Computed properties of Ba2MgCrO6 (P4/mmm)

Ba2MgCrO6 was derived from Ba2MnFeO6 (P4/mmm; itself made from BaFeO3 by substitution) by replacing Fe by Cr, then replacing Mn by Mg.

PBEsol: plane-wave DFT (VASP), gave the structure
CHGNet 0.3.0: machine-learned potential, relaxed for itself

Computing times, on virtual CPUs of a shared Intel Xeon (Granite Rapids) server
Method | k-points | One run
PBEsol (VASP) | 9×9×4 | not given
r2SCAN (our DFT code) | 9×9×4 | 39 s on 1 CPU
CHGNet 0.3.0 | n/a | under 1 s on 1 CPU
One run is the wall time to compute the 10-atom cell from scratch, at fixed geometry with those k-points, plus any analysis of its bands, orbitals and charges, which differs between methods.

A machine-learned potential finds that this structure, once disturbed, distorts and gains at least 88 meV per atom. The properties listed below are for a state with no moment on Cr. The density of states is a broadened average over interpolated bands, and can be 20% or more from the value at the Fermi level itself.

{"space_group": "P4/mmm (No. 123)", "abc_angstrom": [3.949, 3.949, 8.094], "angles": [90, 90, 90], "sites": [["O", "2h", 0.5, 0.5, 0.2853], ["O", "2f", 0, 0.5, 0], ["O", "2e", 0, 0.5, 0.5], ["Mg", "1c", 0.5, 0.5, 0], ["Cr", "1d", 0.5, 0.5, 0.5], ["Ba", "2g", 0, 0, 0.241]]}

At 0 K, CHGNet 0.3.0 finds it unstable, with imaginary vibration at the zone centre (down to 253i cm⁻¹).

Method | Formation energy (eV/atom) | Volume per atom (Å³) | Bulk modulus (GPa) | Density of states at E_F (states/eV per atom)
PBEsol | −2.342 | 12.62 | n/a | 0.35
CHGNet 0.3.0 | n/a | 13.55 | 92 | n/a

It has no band gap in PBEsol, and the states at the Fermi level are mainly O p and Cr d.